Relaxed structures: SiGe

In SiGe, a fraction x of the Ge atoms was replaced by Sn. Every composition used one cell of 12 atoms with 6 of these sites, and the atoms and the lattice relaxed.

SiGe (P21), relaxed in PBEsol (VASP):
{"group": "P2_1", "cell": {"a": 5.781, "b": 5.777, "c": 6.824, "beta": 90.45}, "sites": [["Ge", "2a", 0.1174, 0.168, 0.8641], ["Ge", "2a", 0.1648, 0.5908, 0.8716], ["Ge", "2a", 0.4119, 0.1266, 0.1305], ["Si", "2a", 0.0727, 0.8678, 0.6158], ["Si", "2a", 0.3352, 0.4187, 0.3794], ["Si", "2a", 0.3756, 0.8281, 0.3817]]}

SnSi (P21), relaxed in PBEsol (VASP):
{"group": "P2_1", "cell": {"a": 6.116, "b": 6.141, "c": 7.219, "beta": 90.4}, "sites": [["Si", "2a", 0.1295, 0.8048, 0.0979], ["Si", "2a", 0.1498, 0.4184, 0.1158], ["Si", "2a", 0.4622, 0.8392, 0.9157], ["Sn", "2a", 0.1085, 0.1019, 0.3675], ["Sn", "2a", 0.3261, 0.1921, 0.7307], ["Sn", "2a", 0.3648, 0.6436, 0.5937]]}
